Orthorhombic Ba5MoCr4O15 from first principles

The starting structure is that of Ba5Ti4MoO15 (Cmmm), with Ti replaced by Cr.

VASP relaxed the atoms and the lattice in PBE+U, with PBE PAW potentials (O, Cr_pv, Mo_pv, Ba_sv_GW), a 520 eV cutoff, Gaussian smearing of 0.05 eV, U = 3.7 eV on Cr d, U = 4.38 eV on Mo d and 6×4×4 k-points along the computed cell's own vectors. r2SCAN was run once at that geometry, with no U, from the same starting spins. Its potential for Cr has the 3p shell in the core. The spins are collinear and spin–orbit coupling is left out, so no moment has an orbital part. An atom's moment is the part within a sphere round it, so the atoms' moments needn't add up to the cell's. In a test, such moments on V to Ni lay typically 0.2 to 0.4 μB from measured ordered moments. In a test, a search of spin orders like the one below ended with antiparallel spins for three in four known antiferromagnets, and with parallel ones for seven in eight ferromagnets.

Computing times, on virtual CPUs of a shared server
Method | k-points | Work | Runs | Total CPU time
PBE+U (VASP) | 6×4×4 | 1 cell of 25 atoms, relaxed | 12 | 34 h
r2SCAN (VASP) | 6×4×4 | 1 cell of 25 atoms, fixed geometry | 1 | 3.2 h
A total includes any relaxation, mostly from another method's geometry, and further runs for band edges, spin states, other properties or references, whose cells and meshes can differ.

The relaxed crystal lies within 0.1 Å of the higher symmetry Cmmm. In a test of crystals so near a higher symmetry, about one in twenty had stopped over 1 meV per atom short of its minimum. In a metal, r2SCAN tends to overstate moments. The PBE+U formation energy is against the pure elements, each relaxed by the same method but with no U on Cr or Mo. It includes the fitted corrections of Wang et al. (2021) that the Materials Project uses: −0.687 eV for each O, −1.999 eV for each Cr and −3.202 eV for each Mo. In a test on known compounds, such values lay typically 0.05 eV per atom from measured enthalpies, and over 0.18 in one case of ten. It doesn't show whether the crystal is stable against other compounds.

The crystal is orthorhombic, Amm2 (No. 38), with a = 3.995 Å, b = 5.708 Å, c = 28.636 Å. These and the sites are of the conventional cell, and the computed one has 25 atoms.

Element | Site | Position | Spin moment in PBE+U (μB) | Spin moment in r2SCAN (μB)
O | 4d | 0, 0.2538, 0.3501 | −0.01 | −0.02
O | 4d | 0, 0.2630, 0.4532 | 0.01 | 0.01
O | 4d | 0, 0.2374, 0.0470 | −0.01 | −0.01
O | 4d | 0, 0.2431, 0.1497 | −0.04 | 0.00
O | 4d | 0, 0.2446, 0.2490 | −0.05 | −0.01
O | 2b | 1/2, 0, 0.7987 | −0.13 | −0.07
O | 2b | 1/2, 0, 0.4035 | 0.08 | 0.04
O | 2b | 1/2, 0, 0.0001 | 0.00 | 0.00
O | 2b | 1/2, 0, 0.5971 | −0.08 | −0.03
O | 2b | 1/2, 0, 0.2004 | −0.07 | −0.07
Cr | 2a | 0, 0, 0.6041 | 2.77 | 2.58
Cr | 2a | 0, 0, 0.2020 | 2.22 | 2.20
Cr | 2a | 0, 0, 0.7993 | 2.60 | 2.43
Cr | 2a | 0, 0, 0.3963 | −2.78 | −2.60
Mo | 2a | 0, 0, 0.0001 | 0.00 | 0.00
Ba | 2b | 1/2, 0, 0.2990 | 0.00 | 0.00
Ba | 2b | 1/2, 0, 0.8937 | 0.00 | 0.00
Ba | 2b | 1/2, 0, 0.5001 | 0.00 | 0.00
Ba | 2b | 1/2, 0, 0.1062 | 0.00 | 0.00
Ba | 2b | 1/2, 0, 0.7013 | 0.00 | −0.01

Property | Method and value
Net spin moment of the 25-atom cell | PBE+U gives 4.45 μB, r2SCAN gives 4.54 μB
Formation energy | PBE+U gives −2.619 eV/atom
Volume | PBE+U gives 13.06 Å³ per atom

In PBE+U the state given has antiparallel spins that don't cancel, and no gap or one of under 0.1 eV. Its spins started with sizes of 4 μB on Cr. The crystal was first relaxed from a start with parallel spins, and two other patterns of signs were then tried at that geometry. The lower lay 10 meV per atom of Cr below the first state, so it was relaxed in its turn and is the one given. The first had parallel spins, with a net moment of 10.00 μB for this cell. So small a difference leaves the true order open. The relaxation kept the symmetry of the atoms and their starting spins. Any distortions of under 0.02 Å were then averaged out. The crystal started in the space group Cmmm and ended in Amm2. That change may belong to this one state at 0 K, and need not be seen in a sample.